Sr2CuIrIn4 (Amm2)

Sr2CuIrIn4 was built from SrIrIn2 (Cmcm) by replacing 50% of the Ir by Co in an ordered pattern, then replacing Co by Cu.

Method
Structure relaxed by r2SCAN in our DFT code. Relaxed separately: the hybrid HSEsol (our DFT code), PBEsol (our DFT code) and the machine-learned potential PET-OMat-S.

Computing times, on virtual CPUs of a shared AMD EPYC server
Method | k-points | One run
r2SCAN (our DFT code) | 9×9×5 | 3.2 min on 1 CPU
PBEsol (our DFT code) | 9×9×5 | 2.1 min on 1 CPU
r2SCAN+rVV10 (our DFT code) | 9×9×5 | 1.7 min on 1 CPU
HSEsol (our DFT code) | 7×7×4 | 92 s on 6 CPUs
PET-OMat-S | n/a | under 1 s on 1 CPU
One run is the wall time to compute the 8-atom cell from scratch, at fixed geometry with those k-points, plus any analysis of its bands, orbitals and charges, which differs between methods.

HSEsol tends to make a metal's bands too wide and its moments too large, so a GGA is often nearer to measurement. HSEsol is HSE06's screened hybrid on PBEsol in place of PBE. The density of states is a broadened average over interpolated bands, and can be 20% or more from the value at the Fermi level itself.

Structure
data_Sr2CuIrIn4
_symmetry_space_group_name_H-M 'Amm2'
_symmetry_Int_Tables_number 38
_cell_length_a 7.818
_cell_length_b 4.439
_cell_length_c 11.195
_cell_angle_alpha 90
_cell_angle_beta 90
_cell_angle_gamma 90
loop_
_atom_site_label
_atom_site_fract_x
_atom_site_fract_y
_atom_site_fract_z
Sr1 0.5 0 0.0564
Sr2 0 0 0.9422
In1 0.3063 0 0.3441
In2 0.1966 0 0.6585
Cu1 0.5 0 0.777
Ir1 0 0 0.2191

Stability
At 0 K, r2SCAN finds no imaginary vibration at the zone centre.

Properties
Property | Method and value
Formation energy (eV/atom) | r2SCAN gives −0.457, PBEsol gives −0.373, PET-OMat-S gives −0.360
Volume per atom (Å³) | r2SCAN gives 24.28, HSEsol gives 23.42, PBEsol gives 23.42, PET-OMat-S gives 24.73
Bulk modulus (GPa) | PBEsol gives 56, PET-OMat-S gives 49
Density of states at E_F (states/eV per atom) | r2SCAN gives 0.44, HSEsol gives 0.39, PBEsol gives 0.47
Shear modulus (GPa) | PBEsol gives 29, PET-OMat-S gives 23
Debye temperature from elasticity (K) | PBEsol gives 223, PET-OMat-S gives 199
Highest phonon at Γ (cm⁻¹) | r2SCAN gives 157, PBEsol gives 159, PET-OMat-S gives 144

It has no band gap in r2SCAN. It has none in HSEsol either. VdW-DF2 in the program VASP disagrees on the volume per atom, giving 27.22 Å³.